RbP2BiSe6 (P21)

RbP2BiSe6 was built from KP2BiSe6 (P21) by replacing K by Rb.

Quantum ESPRESSO relaxed the cell in PBE, with GBRV 1.5 ultrasoft PBE pseudopotentials, cutoffs of 45 Ry for the orbitals and 360 Ry for the density, and Gaussian smearing of 0.02 eV. That geometry also served for the hybrid HSE06@PBE (GPAW).

Computing times, on virtual CPUs of a shared server
Method | k-points | One run
PBE (Quantum ESPRESSO) | 3×3×2 | 3.6 min on 8 CPUs
r2SCAN (VASP) | 3×3×2 | not given
HSE06@PBE (GPAW) | 2×2×1 | not given
One run is the wall time to compute the 20-atom cell from scratch, at fixed geometry with those k-points, plus any analysis of its bands, orbitals and charges, which differs between methods.

The HSE06@PBE k-mesh misses a band edge, which was reached by a step of 0.09 eV along the PBE bands. Spin-orbit coupling is left out of the properties listed below, though the crystal holds Bi. The formation energy's elemental references include orthorhombic P.

data_RbP2BiSe6
_symmetry_space_group_name_H-M 'P21'
_symmetry_Int_Tables_number 4
_cell_length_a 7.132
_cell_length_b 7.835
_cell_length_c 10.953
_cell_angle_alpha 90
_cell_angle_beta 93.86
_cell_angle_gamma 90
loop_
_atom_site_label
_atom_site_fract_x
_atom_site_fract_y
_atom_site_fract_z
P1 0.3168 0.7513 0.1667
P2 0.2229 0.9739 0.2831
Rb1 0.2833 0.4404 0.4936
Se1 0.6524 0.3701 0.0192
Se2 0.2047 0.8955 0.4704
Se3 0.0861 0.5581 0.1664
Se4 0.4334 0.1736 0.2546
Se5 0.4123 0.1559 0.7566
Se6 0.9579 0.0587 0.1788
Bi1 0.2095 0.209 0.014

Property | PBE | HSE06@PBE
Band gap (eV) | 1.90 | 2.73
Formation energy (eV/atom) | −0.416 | n/a
Volume per atom (Å³) | 30.53 | n/a

In PBE the valence edge is mainly Se p; the conduction edge is mainly Se p and Bi p. Local-orbital PBE+D4 in the program CP2K disagrees on the volume per atom, giving 27.84 Å³.

At 0 K, the machine-learned potential PET-OMat-S finds no imaginary vibration in a supercell of 80 atoms.